Relaxed structures: Ni3Pd

In Ni3Pd, the spins of the Ni atoms were started parallel, alternating in sign from one plane of Ni to the next, or absent. The atoms, the lattice and the sizes of the moments relaxed in each state.

Ni3Pd (I4/mmm), spins ferromagnetic, relaxed in PBEsol:
{"group": "I4/mmm", "cell": {"a": 3.589, "c": 14.33}, "sites": [["Ni", "4c", 0, 0.5, 0], ["Ni", "4d", 0, 0.5, 0.25], ["Ni", "4e", 0, 0, 0.1251], ["Pd", "4e", 0, 0, 0.375]]}

Ni3Pd (I4/mmm), spins ferromagnetic, relaxed in HSE06 (doubtful):
{"group": "I4/mmm", "cell": {"a": 3.694, "c": 14.584}, "sites": [["Ni", "4c", 0, 0.5, 0], ["Ni", "4d", 0, 0.5, 0.25], ["Ni", "4e", 0, 0, 0.1254], ["Pd", "4e", 0, 0, 0.3747]]}

Ni3Pd (I4/mmm), no spin, relaxed in PBEsol:
{"group": "I4/mmm", "cell": {"a": 3.581, "c": 14.296}, "sites": [["Ni", "4c", 0, 0.5, 0], ["Ni", "4d", 0, 0.5, 0.25], ["Ni", "4e", 0, 0, 0.1253], ["Pd", "4e", 0, 0, 0.3752]]}

Ni3Pd (I4/mmm), no spin, relaxed in HSE06:
{"group": "I4/mmm", "cell": {"a": 3.569, "c": 14.711}, "sites": [["Ni", "4c", 0, 0.5, 0], ["Ni", "4d", 0, 0.5, 0.25], ["Ni", "4e", 0, 0, 0.1263], ["Pd", "4e", 0, 0, 0.3784]]}
